Relaxed structures: MgLa4Ru

In MgLa4Ru, one Ru atom in 4 was replaced by Mn, Fe or Pt. All runs used one cell of 24 atoms, in which the atoms and the lattice relaxed.

MgLa4Ru (F-43m), relaxed in r2SCAN:
{"group": "F-43m", "cell": {"a": 14.317}, "sites": [["La", "16e", 0.0941, 0.0941, 0.0941], ["La", "24f", 0, 0, 0.3091], ["La", "24g", 0.063, 0.25, 0.75], ["Mg", "16e", 0.1726, 0.1726, 0.3274], ["Ru", "16e", 0.1143, 0.1143, 0.8857]]}

MgLa4Ru (F-43m), relaxed in PBEsol:
{"group": "F-43m", "cell": {"a": 14.075}, "sites": [["La", "16e", 0.0944, 0.0944, 0.0944], ["La", "24f", 0, 0, 0.3082], ["La", "24g", 0.0627, 0.25, 0.75], ["Mg", "16e", 0.1716, 0.1716, 0.3284], ["Ru", "16e", 0.1132, 0.1132, 0.8868]]}

Mn substituting for Ru in MgLa4Ru (F-43m), 1 in 4, spin-polarized, relaxed in r2SCAN:
{"group": "R3m", "cell": {"a": 10.182, "c": 25.044}, "sites": [["La", "3a", 0, 0, 0.0936], ["La", "9b", 0.0713, 0.5356, 0.4747], ["La", "9b", 0.0745, 0.5373, 0.6382], ["La", "9b", 0.0783, 0.5392, 0.2303], ["La", "9b", 0.2076, 0.4152, 0.1039], ["La", "9b", 0.2083, 0.4165, 0.3538], ["Mg", "3a", 0, 0, 0.328], ["Mg", "9b", 0.1031, 0.2063, 0.2237], ["Mn", "3a", 0, 0, 0.888], ["Ru", "9b", 0.1809, 0.3618, 0.7055]]}

Mn substituting for Ru in MgLa4Ru (F-43m), 1 in 4, spin-polarized, relaxed in PBEsol (doubtful):
{"group": "R3m", "cell": {"a": 9.907, "c": 24.319}, "sites": [["La", "3a", 0, 0, 0.0939], ["La", "9b", 0.0795, 0.5398, 0.2315], ["La", "9b", 0.0834, 0.5417, 0.6342], ["La", "9b", 0.092, 0.546, 0.4817], ["La", "9b", 0.2048, 0.4095, 0.1031], ["La", "9b", 0.2085, 0.4171, 0.3553], ["Mg", "3a", 0, 0, 0.3288], ["Mg", "9b", 0.1042, 0.2083, 0.2243], ["Mn", "3a", 0, 0, 0.8776], ["Ru", "9b", 0.1828, 0.3656, 0.7031]]}

Fe substituting for Ru in MgLa4Ru (F-43m), 1 in 4, relaxed in r2SCAN:
{"group": "R3m", "cell": {"a": 10.089, "c": 24.697}, "sites": [["Fe", "3a", 0, 0, 0.1171], ["La", "3a", 0, 0, 0.9066], ["La", "9b", 0.0769, 0.5384, 0.2304], ["La", "9b", 0.0837, 0.5418, 0.9784], ["La", "9b", 0.207, 0.4141, 0.1023], ["La", "9b", 0.2088, 0.4176, 0.6995], ["La", "9b", 0.2116, 0.4231, 0.8519], ["Mg", "3a", 0, 0, 0.6725], ["Mg", "9b", 0.2065, 0.1032, 0.7757], ["Ru", "9b", 0.0281, 0.514, 0.6296]]}

Fe substituting for Ru in MgLa4Ru (F-43m), 1 in 4, relaxed in PBEsol:
{"group": "R3m", "cell": {"a": 9.918, "c": 24.267}, "sites": [["Fe", "3a", 0, 0, 0.1147], ["La", "3a", 0, 0, 0.9057], ["La", "9b", 0.0757, 0.5378, 0.2311], ["La", "9b", 0.0832, 0.5416, 0.9786], ["La", "9b", 0.2064, 0.4128, 0.1024], ["La", "9b", 0.2089, 0.4178, 0.6998], ["La", "9b", 0.211, 0.4221, 0.852], ["Mg", "3a", 0, 0, 0.6718], ["Mg", "9b", 0.2092, 0.1046, 0.7761], ["Ru", "9b", 0.0307, 0.5154, 0.6294]]}

Pt substituting for Ru in MgLa4Ru (F-43m), 1 in 4, relaxed in r2SCAN:
{"group": "R3m", "cell": {"a": 10.197, "c": 24.764}, "sites": [["La", "3a", 0, 0, 0.0945], ["La", "9b", 0.076, 0.538, 0.4758], ["La", "9b", 0.0782, 0.5391, 0.6369], ["La", "9b", 0.0798, 0.5399, 0.2296], ["La", "9b", 0.2064, 0.4129, 0.1037], ["La", "9b", 0.2085, 0.417, 0.3533], ["Mg", "3a", 0, 0, 0.3279], ["Mg", "9b", 0.1036, 0.2071, 0.2243], ["Pt", "3a", 0, 0, 0.8906], ["Ru", "9b", 0.1835, 0.367, 0.7054]]}

Pt substituting for Ru in MgLa4Ru (F-43m), 1 in 4, relaxed in PBEsol:
{"group": "R3m", "cell": {"a": 10.014, "c": 24.379}, "sites": [["La", "3a", 0, 0, 0.0939], ["La", "9b", 0.0759, 0.538, 0.477], ["La", "9b", 0.0763, 0.5382, 0.6366], ["La", "9b", 0.0793, 0.5397, 0.2312], ["La", "9b", 0.2063, 0.4127, 0.1036], ["La", "9b", 0.2085, 0.417, 0.3537], ["Mg", "3a", 0, 0, 0.329], ["Mg", "9b", 0.1047, 0.2095, 0.2239], ["Pt", "3a", 0, 0, 0.8906], ["Ru", "9b", 0.1844, 0.3688, 0.703]]}
